Relaxed structures: C10H4F3NO2S

Hydrostatic pressure was applied to C10H4F3NO2S. The atoms and the lattice relaxed at each pressure.

C10H4F3NO2S (P21/c), relaxed in r2SCAN+D3(BJ):
{"group": "P2_1/c", "cell": {"a": 5.949, "b": 21.755, "c": 8.692, "beta": 125.34}, "sites": [["C", "4e", 0.1158, 0.7132, 0.4155], ["C", "4e", 0.1325, 0.6001, 0.3722], ["C", "4e", 0.1346, 0.1105, 0.7192], ["C", "4e", 0.2103, 0.0502, 0.7426], ["C", "4e", 0.221, 0.552, 0.3167], ["C", "4e", 0.2279, 0.659, 0.3759], ["C", "4e", 0.3805, 0.0366, 0.6821], ["C", "4e", 0.3968, 0.5653, 0.2625], ["C", "4e", 0.4103, 0.6671, 0.3273], ["C", "4e", 0.4313, 0.0862, 0.6112], ["F", "4e", 0.076, 0.7023, 0.551], ["F", "4e", 0.1324, 0.2305, 0.2395], ["F", "4e", 0.2808, 0.7373, 0.9696], ["H", "4e", 0.0123, 0.0917, 0.0929], ["H", "4e", 0.0124, 0.1334, 0.7569], ["H", "4e", 0.4566, 0.5881, 0.9512], ["H", "4e", 0.4927, 0.712, 0.3322], ["N", "4e", 0.4917, 0.6206, 0.2706], ["O", "4e", 0.1348, 0.0064, 0.8183], ["O", "4e", 0.4839, 0.5212, 0.1964], ["S", "4e", 0.2719, 0.15, 0.6211]]}

C10H4F3NO2S (P21/c), relaxed in rVV10:
{"group": "P2_1/c", "cell": {"a": 5.919, "b": 21.866, "c": 8.629, "beta": 125.07}, "sites": [["C", "4e", 0.116, 0.7133, 0.4162], ["C", "4e", 0.131, 0.6002, 0.3727], ["C", "4e", 0.1316, 0.1113, 0.719], ["C", "4e", 0.2087, 0.0511, 0.7419], ["C", "4e", 0.2201, 0.5518, 0.3167], ["C", "4e", 0.2286, 0.659, 0.3766], ["C", "4e", 0.3819, 0.0378, 0.681], ["C", "4e", 0.3988, 0.5648, 0.2621], ["C", "4e", 0.4142, 0.6669, 0.3277], ["C", "4e", 0.434, 0.0875, 0.61], ["F", "4e", 0.0767, 0.7029, 0.5561], ["F", "4e", 0.1382, 0.2306, 0.2414], ["F", "4e", 0.2823, 0.7363, 0.9689], ["H", "4e", 0.0069, 0.134, 0.7567], ["H", "4e", 0.017, 0.0922, 0.093], ["H", "4e", 0.4525, 0.5897, 0.9532], ["H", "4e", 0.4983, 0.7117, 0.3328], ["N", "4e", 0.4964, 0.6201, 0.2705], ["O", "4e", 0.131, 0.0068, 0.8182], ["O", "4e", 0.4873, 0.5203, 0.1949], ["S", "4e", 0.2718, 0.1515, 0.6203]]}

C10H4F3NO2S (P21/c), relaxed in HSE06+D3(BJ):
{"group": "P2_1/c", "cell": {"a": 5.978, "b": 22.183, "c": 8.747, "beta": 124.38}, "sites": [["C", "4e", 0.1198, 0.7098, 0.4181], ["C", "4e", 0.1296, 0.5989, 0.3701], ["C", "4e", 0.1309, 0.1073, 0.7203], ["C", "4e", 0.2055, 0.0484, 0.7426], ["C", "4e", 0.2163, 0.5516, 0.3148], ["C", "4e", 0.225, 0.6563, 0.3736], ["C", "4e", 0.3752, 0.0354, 0.6817], ["C", "4e", 0.3908, 0.5642, 0.26], ["C", "4e", 0.405, 0.6639, 0.3236], ["C", "4e", 0.4249, 0.0842, 0.6116], ["F", "4e", 0.0792, 0.6981, 0.551], ["F", "4e", 0.1195, 0.2284, 0.2302], ["F", "4e", 0.2878, 0.7431, 0.9743], ["H", "4e", 0.0077, 0.1293, 0.7576], ["H", "4e", 0.0139, 0.0909, 0.0941], ["H", "4e", 0.4627, 0.5861, 0.9504], ["H", "4e", 0.4872, 0.7078, 0.3277], ["N", "4e", 0.4846, 0.6182, 0.2671], ["O", "4e", 0.1301, 0.0053, 0.8162], ["O", "4e", 0.4764, 0.5209, 0.1947], ["S", "4e", 0.2669, 0.1464, 0.6229]]}

C10H4F3NO2S (P21/c), at 2 GPa, relaxed in r2SCAN+D3(BJ):
{"group": "P2_1/c", "cell": {"a": 5.756, "b": 21.275, "c": 8.325, "beta": 126.26}, "sites": [["C", "4e", 0.1009, 0.7155, 0.4188], ["C", "4e", 0.1249, 0.6001, 0.3772], ["C", "4e", 0.1354, 0.1142, 0.7135], ["C", "4e", 0.2099, 0.0523, 0.7387], ["C", "4e", 0.2166, 0.5517, 0.318], ["C", "4e", 0.2224, 0.6604, 0.3829], ["C", "4e", 0.3909, 0.0376, 0.6813], ["C", "4e", 0.4007, 0.5661, 0.265], ["C", "4e", 0.4124, 0.6698, 0.335], ["C", "4e", 0.4512, 0.088, 0.6113], ["F", "4e", 0.0626, 0.7056, 0.5618], ["F", "4e", 0.1611, 0.2314, 0.2472], ["F", "4e", 0.2669, 0.733, 0.9713], ["H", "4e", 0.009, 0.1383, 0.7507], ["H", "4e", 0.0249, 0.091, 0.0876], ["H", "4e", 0.4283, 0.5893, 0.9494], ["H", "4e", 0.4966, 0.7159, 0.3424], ["N", "4e", 0.4988, 0.6229, 0.2763], ["O", "4e", 0.1263, 0.0083, 0.8156], ["O", "4e", 0.4958, 0.5218, 0.1982], ["S", "4e", 0.2866, 0.1536, 0.6173]]}

C10H4F3NO2S (P21/c), at 2 GPa, relaxed in rVV10:
{"group": "P2_1/c", "cell": {"a": 5.768, "b": 21.391, "c": 8.301, "beta": 125.96}, "sites": [["C", "4e", 0.1008, 0.7143, 0.4204], ["C", "4e", 0.1227, 0.5989, 0.3768], ["C", "4e", 0.1346, 0.1158, 0.7111], ["C", "4e", 0.2093, 0.054, 0.7365], ["C", "4e", 0.215, 0.5505, 0.3167], ["C", "4e", 0.2216, 0.6593, 0.3835], ["C", "4e", 0.3932, 0.0393, 0.6801], ["C", "4e", 0.4016, 0.5649, 0.2646], ["C", "4e", 0.4138, 0.6687, 0.336], ["C", "4e", 0.456, 0.0896, 0.6108], ["F", "4e", 0.0615, 0.7045, 0.5663], ["F", "4e", 0.1644, 0.2306, 0.2473], ["F", "4e", 0.2682, 0.7336, 0.9734], ["H", "4e", 0.006, 0.1398, 0.7475], ["H", "4e", 0.0294, 0.0899, 0.0889], ["H", "4e", 0.421, 0.591, 0.9492], ["H", "4e", 0.4987, 0.7148, 0.344], ["N", "4e", 0.4986, 0.1218, 0.2232], ["O", "4e", 0.122, 0.0097, 0.8129], ["O", "4e", 0.4989, 0.5204, 0.1972], ["S", "4e", 0.2896, 0.1556, 0.6157]]}

C10H4F3NO2S (P21/c), at 2 GPa, relaxed in HSE06+D3(BJ):
{"group": "P2_1/c", "cell": {"a": 5.776, "b": 21.412, "c": 8.346, "beta": 125.75}, "sites": [["C", "4e", 0.1028, 0.7139, 0.4189], ["C", "4e", 0.1232, 0.5993, 0.3748], ["C", "4e", 0.1339, 0.1132, 0.7137], ["C", "4e", 0.2081, 0.052, 0.7389], ["C", "4e", 0.2146, 0.551, 0.3166], ["C", "4e", 0.2212, 0.659, 0.3808], ["C", "4e", 0.389, 0.0376, 0.6815], ["C", "4e", 0.3987, 0.565, 0.2642], ["C", "4e", 0.4108, 0.6678, 0.3334], ["C", "4e", 0.4477, 0.0876, 0.6116], ["F", "4e", 0.0655, 0.7037, 0.5607], ["F", "4e", 0.1536, 0.2301, 0.243], ["F", "4e", 0.2691, 0.7358, 0.9715], ["H", "4e", 0.0059, 0.1369, 0.7498], ["H", "4e", 0.0275, 0.0904, 0.091], ["H", "4e", 0.4316, 0.589, 0.9489], ["H", "4e", 0.4952, 0.7135, 0.3406], ["N", "4e", 0.4964, 0.6212, 0.2753], ["O", "4e", 0.1243, 0.0081, 0.8136], ["O", "4e", 0.4923, 0.521, 0.198], ["S", "4e", 0.2838, 0.1525, 0.6179]]}

C10H4F3NO2S (P21/c), at 4 GPa, relaxed in r2SCAN+D3(BJ):
{"group": "P2_1/c", "cell": {"a": 5.661, "b": 20.968, "c": 8.123, "beta": 126.66}, "sites": [["C", "4e", 0.1073, 0.7156, 0.4331], ["C", "4e", 0.1253, 0.1168, 0.7008], ["C", "4e", 0.128, 0.5988, 0.3867], ["C", "4e", 0.2035, 0.0542, 0.7312], ["C", "4e", 0.2166, 0.5503, 0.321], ["C", "4e", 0.2307, 0.6599, 0.397], ["C", "4e", 0.3921, 0.0389, 0.6771], ["C", "4e", 0.4065, 0.5654, 0.2701], ["C", "4e", 0.4247, 0.6699, 0.3495], ["C", "4e", 0.4543, 0.0895, 0.6047], ["F", "4e", 0.0692, 0.7061, 0.58], ["F", "4e", 0.1609, 0.2314, 0.2383], ["F", "4e", 0.2757, 0.7321, 0.986], ["H", "4e", 0.005, 0.6415, 0.7638], ["H", "4e", 0.0242, 0.0892, 0.0779], ["H", "4e", 0.4193, 0.5905, 0.9539], ["H", "4e", 0.4877, 0.2167, 0.1392], ["N", "4e", 0.4893, 0.1229, 0.2131], ["O", "4e", 0.118, 0.0103, 0.8112], ["O", "4e", 0.4964, 0.0211, 0.2993], ["S", "4e", 0.2819, 0.156, 0.6039]]}

C10H4F3NO2S (P21/c), at 4 GPa, relaxed in rVV10:
{"group": "P2_1/c", "cell": {"a": 5.682, "b": 21.091, "c": 8.113, "beta": 126.4}, "sites": [["C", "4e", 0.1042, 0.7146, 0.433], ["C", "4e", 0.1244, 0.5978, 0.385], ["C", "4e", 0.1277, 0.1181, 0.6991], ["C", "4e", 0.205, 0.0556, 0.7295], ["C", "4e", 0.2147, 0.5495, 0.3193], ["C", "4e", 0.2272, 0.659, 0.396], ["C", "4e", 0.3963, 0.0401, 0.677], ["C", "4e", 0.4071, 0.5647, 0.2697], ["C", "4e", 0.4232, 0.6692, 0.3494], ["C", "4e", 0.4618, 0.0905, 0.6057], ["F", "4e", 0.0648, 0.7049, 0.5823], ["F", "4e", 0.1665, 0.2309, 0.2399], ["F", "4e", 0.274, 0.7325, 0.987], ["H", "4e", 0.0043, 0.6429, 0.7665], ["H", "4e", 0.0292, 0.0881, 0.0801], ["H", "4e", 0.4085, 0.5915, 0.9513], ["H", "4e", 0.4895, 0.2161, 0.1389], ["N", "4e", 0.4885, 0.1223, 0.2131], ["O", "4e", 0.115, 0.0115, 0.8085], ["O", "4e", 0.4923, 0.0203, 0.2993], ["S", "4e", 0.2888, 0.1575, 0.6037]]}

C10H4F3NO2S (P21/c), at 4 GPa, relaxed in HSE06+D3(BJ):
{"group": "P2_1/c", "cell": {"a": 5.674, "b": 21.052, "c": 8.135, "beta": 126.35}, "sites": [["C", "4e", 0.1086, 0.7145, 0.4327], ["C", "4e", 0.1248, 0.1161, 0.7013], ["C", "4e", 0.1267, 0.5982, 0.3842], ["C", "4e", 0.2026, 0.054, 0.7317], ["C", "4e", 0.2152, 0.5498, 0.3198], ["C", "4e", 0.2299, 0.6588, 0.395], ["C", "4e", 0.3909, 0.0389, 0.6775], ["C", "4e", 0.405, 0.5646, 0.2692], ["C", "4e", 0.4236, 0.6684, 0.3482], ["C", "4e", 0.4515, 0.0893, 0.6051], ["F", "4e", 0.0712, 0.7046, 0.5782], ["F", "4e", 0.155, 0.2304, 0.2357], ["F", "4e", 0.277, 0.7342, 0.9859], ["H", "4e", 0.0073, 0.6405, 0.7645], ["H", "4e", 0.0268, 0.089, 0.0816], ["H", "4e", 0.4226, 0.5904, 0.9538], ["H", "4e", 0.4883, 0.2149, 0.1406], ["N", "4e", 0.4914, 0.1216, 0.2141], ["O", "4e", 0.117, 0.0102, 0.8096], ["O", "4e", 0.4998, 0.0205, 0.2999], ["S", "4e", 0.28, 0.1553, 0.6046]]}

C10H4F3NO2S (P21/c), at 6 GPa, relaxed in r2SCAN+D3(BJ):
{"group": "P2_1/c", "cell": {"a": 5.599, "b": 20.718, "c": 7.977, "beta": 126.91}, "sites": [["C", "4e", 0.114, 0.1188, 0.6874], ["C", "4e", 0.1174, 0.7154, 0.4485], ["C", "4e", 0.1334, 0.5974, 0.3965], ["C", "4e", 0.1963, 0.0557, 0.7232], ["C", "4e", 0.2177, 0.5491, 0.3243], ["C", "4e", 0.2413, 0.6591, 0.4116], ["C", "4e", 0.3911, 0.0399, 0.6724], ["C", "4e", 0.4124, 0.5647, 0.2754], ["C", "4e", 0.438, 0.6697, 0.3646], ["C", "4e", 0.4531, 0.0906, 0.5969], ["F", "4e", 0.0793, 0.7062, 0.5982], ["F", "4e", 0.1546, 0.2313, 0.2266], ["F", "4e", 0.2879, 0.7317, 0.002], ["H", "4e", 0.0197, 0.644, 0.7793], ["H", "4e", 0.0202, 0.0875, 0.0676], ["H", "4e", 0.4153, 0.5914, 0.9594], ["H", "4e", 0.4712, 0.217, 0.1205], ["N", "4e", 0.4774, 0.1227, 0.2021], ["O", "4e", 0.1101, 0.012, 0.8063], ["O", "4e", 0.4899, 0.0203, 0.2966], ["S", "4e", 0.2735, 0.1577, 0.5893]]}

C10H4F3NO2S (P21/c), at 6 GPa, relaxed in rVV10:
{"group": "P2_1/c", "cell": {"a": 5.628, "b": 20.825, "c": 7.984, "beta": 126.71}, "sites": [["C", "4e", 0.1137, 0.1196, 0.683], ["C", "4e", 0.117, 0.7145, 0.4512], ["C", "4e", 0.1313, 0.5966, 0.3962], ["C", "4e", 0.1966, 0.0566, 0.7203], ["C", "4e", 0.2167, 0.5484, 0.3236], ["C", "4e", 0.24, 0.6584, 0.413], ["C", "4e", 0.3944, 0.0407, 0.672], ["C", "4e", 0.4142, 0.5642, 0.2769], ["C", "4e", 0.4393, 0.6691, 0.3677], ["C", "4e", 0.4586, 0.0912, 0.5966], ["F", "4e", 0.0781, 0.705, 0.6031], ["F", "4e", 0.1577, 0.231, 0.2251], ["F", "4e", 0.2887, 0.732, 0.0059], ["H", "4e", 0.0224, 0.645, 0.7857], ["H", "4e", 0.0242, 0.0866, 0.0691], ["H", "4e", 0.4062, 0.5918, 0.9573], ["H", "4e", 0.4693, 0.2165, 0.1159], ["N", "4e", 0.4743, 0.1222, 0.1989], ["O", "4e", 0.1073, 0.013, 0.8036], ["O", "4e", 0.485, 0.0198, 0.2949], ["S", "4e", 0.2771, 0.1587, 0.5861]]}

C10H4F3NO2S (P21/c), at 6 GPa, relaxed in HSE06+D3(BJ):
{"group": "P2_1/c", "cell": {"a": 5.609, "b": 20.77, "c": 7.982, "beta": 126.68}, "sites": [["C", "4e", 0.1135, 0.1182, 0.6876], ["C", "4e", 0.1181, 0.7146, 0.4483], ["C", "4e", 0.1318, 0.597, 0.3942], ["C", "4e", 0.1958, 0.0556, 0.7238], ["C", "4e", 0.2164, 0.5486, 0.3233], ["C", "4e", 0.2403, 0.6583, 0.41], ["C", "4e", 0.3906, 0.0399, 0.6731], ["C", "4e", 0.4114, 0.564, 0.2752], ["C", "4e", 0.4374, 0.6685, 0.364], ["C", "4e", 0.4512, 0.0904, 0.5974], ["F", "4e", 0.0812, 0.7049, 0.5969], ["F", "4e", 0.1499, 0.2305, 0.2242], ["F", "4e", 0.2886, 0.7334, 0.0021], ["H", "4e", 0.0222, 0.6432, 0.7805], ["H", "4e", 0.0238, 0.0874, 0.0718], ["H", "4e", 0.4176, 0.5912, 0.9592], ["H", "4e", 0.4712, 0.2155, 0.1209], ["N", "4e", 0.4788, 0.1216, 0.2022], ["O", "4e", 0.1097, 0.0119, 0.8052], ["O", "4e", 0.4928, 0.0199, 0.2967], ["S", "4e", 0.272, 0.1571, 0.5897]]}

C10H4F3NO2S (P21/c), at 8 GPa, relaxed in r2SCAN+D3(BJ):
{"group": "P2_1/c", "cell": {"a": 5.556, "b": 20.496, "c": 7.867, "beta": 127.13}, "sites": [["C", "4e", 0.106, 0.1202, 0.6745], ["C", "4e", 0.1245, 0.7153, 0.4616], ["C", "4e", 0.1365, 0.5963, 0.4037], ["C", "4e", 0.1916, 0.0567, 0.7159], ["C", "4e", 0.2185, 0.5481, 0.3269], ["C", "4e", 0.2483, 0.6586, 0.4235], ["C", "4e", 0.393, 0.0403, 0.6698], ["C", "4e", 0.4186, 0.5643, 0.2815], ["C", "4e", 0.4483, 0.6697, 0.3782], ["C", "4e", 0.456, 0.091, 0.5919], ["F", "4e", 0.0865, 0.7061, 0.6134], ["F", "4e", 0.1502, 0.2315, 0.216], ["F", "4e", 0.2973, 0.7315, 0.0163], ["H", "4e", 0.0188, 0.0859, 0.0609], ["H", "4e", 0.0311, 0.646, 0.7951], ["H", "4e", 0.4064, 0.5914, 0.9607], ["H", "4e", 0.4585, 0.2175, 0.1034], ["N", "4e", 0.4667, 0.1227, 0.1908], ["O", "4e", 0.104, 0.0134, 0.8014], ["O", "4e", 0.4812, 0.02, 0.2912], ["S", "4e", 0.27, 0.1587, 0.5769]]}

C10H4F3NO2S (P21/c), at 8 GPa, relaxed in rVV10:
{"group": "P2_1/c", "cell": {"a": 5.588, "b": 20.599, "c": 7.883, "beta": 126.95}, "sites": [["C", "4e", 0.104, 0.1208, 0.6693], ["C", "4e", 0.126, 0.7144, 0.4655], ["C", "4e", 0.1359, 0.5956, 0.4047], ["C", "4e", 0.1908, 0.0574, 0.7127], ["C", "4e", 0.2181, 0.5476, 0.3268], ["C", "4e", 0.2488, 0.6579, 0.4262], ["C", "4e", 0.3947, 0.041, 0.6687], ["C", "4e", 0.4205, 0.5639, 0.2833], ["C", "4e", 0.4511, 0.6692, 0.3825], ["C", "4e", 0.4588, 0.0914, 0.5904], ["F", "4e", 0.0872, 0.7051, 0.6194], ["F", "4e", 0.1513, 0.2313, 0.2133], ["F", "4e", 0.2997, 0.7316, 0.0214], ["H", "4e", 0.0208, 0.0851, 0.0609], ["H", "4e", 0.0356, 0.6467, 0.8024], ["H", "4e", 0.4006, 0.5917, 0.9602], ["H", "4e", 0.4548, 0.217, 0.0974], ["N", "4e", 0.463, 0.1223, 0.187], ["O", "4e", 0.1011, 0.0142, 0.7988], ["O", "4e", 0.4772, 0.0196, 0.2898], ["S", "4e", 0.2705, 0.1594, 0.5722]]}

C10H4F3NO2S (P21/c), at 8 GPa, relaxed in HSE06+D3(BJ):
{"group": "P2_1/c", "cell": {"a": 5.562, "b": 20.536, "c": 7.868, "beta": 126.97}, "sites": [["C", "4e", 0.1065, 0.1197, 0.6755], ["C", "4e", 0.1237, 0.7146, 0.4605], ["C", "4e", 0.1345, 0.596, 0.4013], ["C", "4e", 0.1916, 0.0566, 0.7169], ["C", "4e", 0.2171, 0.5478, 0.3258], ["C", "4e", 0.2467, 0.6579, 0.4215], ["C", "4e", 0.3925, 0.0404, 0.6704], ["C", "4e", 0.417, 0.5638, 0.2807], ["C", "4e", 0.4468, 0.6687, 0.3769], ["C", "4e", 0.4544, 0.0909, 0.5925], ["F", "4e", 0.0868, 0.705, 0.6112], ["F", "4e", 0.1475, 0.2308, 0.215], ["F", "4e", 0.2961, 0.7329, 0.0155], ["H", "4e", 0.0224, 0.0858, 0.0648], ["H", "4e", 0.0325, 0.6453, 0.7953], ["H", "4e", 0.4089, 0.5913, 0.9607], ["H", "4e", 0.4596, 0.2163, 0.1046], ["N", "4e", 0.4691, 0.1218, 0.1918], ["O", "4e", 0.104, 0.0133, 0.8006], ["O", "4e", 0.4848, 0.0197, 0.2922], ["S", "4e", 0.2694, 0.1582, 0.578]]}
